Relaxed structures: Hf3NiSi3

In Hf3NiSi3, one Si atom in 18 (next to 7 Hf, 1 Ni and 1 Si) was replaced by Ga or Ge. All runs used one cell of 42 atoms, in which the atoms and the lattice relaxed.

Ga substituting for Si (next to 7 Hf, 1 Ni and 1 Si) in Hf3NiSi3 (C2/m), 1 in 18, relaxed in r2SCAN:
42
Lattice="-4.8702 -5.7186 0.0021 -4.8702 5.7186 0.0021 4.3782 0 -12.0279" pbc="T T T"
Si 0.292 -3.82 -11.109
Hf -1.883 -1.908 -11.061
Si 0.29 0 -11.119
Hf 2.982 0 -11.065
Hf -1.883 1.908 -11.061
Si 0.292 3.82 -11.109
Hf 0.922 -1.91 -9.298
Hf -3.944 0 -9.294
Hf 0.922 1.91 -9.298
Si -1.194 -3.815 -9.198
Si -1.19 0 -9.202
Si -1.194 3.815 -9.198
Hf -1.947 -1.903 -7.483
Hf -6.825 0 -7.482
Hf -1.947 1.903 -7.483
Ni -4.781 -1.901 -7.257
Ni 0.094 0 -7.266
Ni -4.781 1.901 -7.257
Si -3.833 -3.812 -6.536
Si -3.809 0 -6.537
Si -3.833 3.812 -6.536
Si -1.543 -3.802 -5.497
Si -1.54 0 -5.485
Si -1.543 3.802 -5.497
Ni -0.582 -1.906 -4.759
Ni -5.478 0 -4.834
Ni -0.582 1.906 -4.759
Hf -3.416 -1.915 -4.559
Hf -3.416 1.915 -4.559
Hf 1.456 0 -4.542
Si -4.164 -3.804 -2.819
Ga -4.153 0 -2.817
Si -4.164 3.804 -2.819
Hf -6.291 -1.916 -2.724
Hf -1.372 0 -2.726
Hf -6.291 1.916 -2.724
Hf -8.355 0 -0.954
Si -5.655 -3.813 -0.905
Hf -3.472 -1.933 -0.933
Si -5.665 0 -0.899
Hf -3.472 1.933 -0.933
Si -5.655 3.813 -0.905

Ga substituting for Si (next to 7 Hf, 1 Ni and 1 Si) in Hf3NiSi3 (C2/m), 1 in 18, relaxed in PBEsol:
42
Lattice="-4.8483 -5.6903 -0.0014 -4.8483 5.6903 -0.0014 4.3498 0 -11.9748" pbc="T T T"
Si 0.288 -3.801 -11.062
Si 0.287 0 -11.073
Si 0.288 3.801 -11.062
Hf -1.883 -1.898 -11.02
Hf 2.96 0 -11.02
Hf -1.883 1.898 -11.02
Hf 0.908 -1.899 -9.258
Hf -3.937 0 -9.257
Hf 0.908 1.899 -9.258
Si -1.205 -3.796 -9.164
Si -1.201 0 -9.169
Si -1.205 3.796 -9.164
Hf -1.95 -1.894 -7.456
Hf -6.805 0 -7.458
Hf -1.95 1.894 -7.456
Ni -4.767 -1.892 -7.239
Ni 0.084 0 -7.244
Ni -4.767 1.892 -7.239
Si -3.824 -3.793 -6.508
Si -3.801 0 -6.509
Si -3.824 3.793 -6.508
Si -1.537 -3.783 -5.478
Si -1.533 0 -5.468
Si -1.537 3.783 -5.478
Ni -5.453 0 -4.803
Ni -0.58 -1.896 -4.732
Ni -0.58 1.896 -4.732
Hf -3.398 -1.905 -4.541
Hf 1.453 0 -4.519
Hf -3.398 1.905 -4.541
Si -4.138 -3.785 -2.807
Ga -4.125 0 -2.803
Si -4.138 3.785 -2.807
Hf -6.261 -1.906 -2.719
Hf -1.365 0 -2.717
Hf -6.261 1.906 -2.719
Hf -8.319 0 -0.954
Si -5.635 -3.794 -0.905
Hf -3.457 -1.923 -0.929
Si -5.646 0 -0.9
Hf -3.457 1.923 -0.929
Si -5.635 3.794 -0.905

Ge substituting for Si (next to 7 Hf, 1 Ni and 1 Si) in Hf3NiSi3 (C2/m), 1 in 18, relaxed in r2SCAN:
42
Lattice="-4.8678 -5.7123 0.0022 -4.8678 5.7123 0.0022 4.3762 0 -12.034" pbc="T T T"
Si 0.29 -3.815 -11.114
Hf -1.885 -1.908 -11.068
Si 0.292 0 -11.121
Hf 2.98 0 -11.074
Hf -1.885 1.908 -11.068
Si 0.29 3.815 -11.114
Hf 0.925 -1.905 -9.304
Hf -3.94 0 -9.298
Hf 0.925 1.905 -9.304
Si -1.192 -3.811 -9.205
Si -1.191 0 -9.208
Si -1.192 3.811 -9.205
Hf -1.945 -1.904 -7.488
Hf -6.815 0 -7.484
Hf -1.945 1.904 -7.488
Ni -4.774 -1.903 -7.266
Ni 0.096 0 -7.277
Ni -4.774 1.903 -7.266
Si -3.831 -3.811 -6.537
Si -3.816 0 -6.538
Si -3.831 3.811 -6.537
Si -1.537 -3.802 -5.501
Si -1.528 0 -5.498
Si -1.537 3.802 -5.501
Ni -0.586 -1.905 -4.757
Ni -5.469 0 -4.807
Ni -0.586 1.905 -4.757
Hf -3.411 -1.918 -4.564
Hf -3.411 1.918 -4.564
Hf 1.453 0 -4.547
Si -4.165 -3.803 -2.82
Ge -4.14 0 -2.82
Si -4.165 3.803 -2.82
Hf -6.293 -1.91 -2.724
Hf -1.383 0 -2.73
Hf -6.293 1.91 -2.724
Hf -8.35 0 -0.955
Si -5.654 -3.808 -0.907
Hf -3.471 -1.925 -0.935
Si -5.676 0 -0.886
Hf -3.471 1.925 -0.935
Si -5.654 3.808 -0.907

Ge substituting for Si (next to 7 Hf, 1 Ni and 1 Si) in Hf3NiSi3 (C2/m), 1 in 18, relaxed in PBEsol:
42
Lattice="-4.8461 -5.6835 -0.0015 -4.8461 5.6835 -0.0015 4.3476 0 -11.9813" pbc="T T T"
Si 0.286 -3.796 -11.069
Si 0.288 0 -11.075
Si 0.286 3.796 -11.069
Hf -1.885 -1.899 -11.027
Hf 2.959 0 -11.03
Hf -1.885 1.899 -11.027
Hf 0.91 -1.897 -9.264
Hf -3.933 0 -9.262
Hf 0.91 1.897 -9.264
Si -1.203 -3.792 -9.171
Si -1.202 0 -9.175
Si -1.203 3.792 -9.171
Hf -1.948 -1.894 -7.461
Hf -6.797 0 -7.46
Hf -1.948 1.894 -7.461
Ni 0.087 0 -7.256
Ni -4.76 -1.893 -7.249
Ni -4.76 1.893 -7.249
Si -3.823 -3.791 -6.509
Si -3.808 0 -6.511
Si -3.823 3.791 -6.509
Si -1.531 -3.783 -5.483
Si -1.521 0 -5.48
Si -1.531 3.783 -5.483
Ni -5.445 0 -4.779
Ni -0.585 -1.895 -4.729
Ni -0.585 1.895 -4.729
Hf -3.393 -1.907 -4.545
Hf 1.449 0 -4.525
Hf -3.393 1.907 -4.545
Si -4.14 -3.784 -2.809
Ge -4.115 0 -2.807
Si -4.14 3.784 -2.809
Hf -6.263 -1.899 -2.719
Hf -1.377 0 -2.721
Hf -6.263 1.899 -2.719
Hf -8.314 0 -0.955
Si -5.634 -3.789 -0.908
Hf -3.456 -1.914 -0.932
Si -5.656 0 -0.887
Hf -3.456 1.914 -0.932
Si -5.634 3.789 -0.908
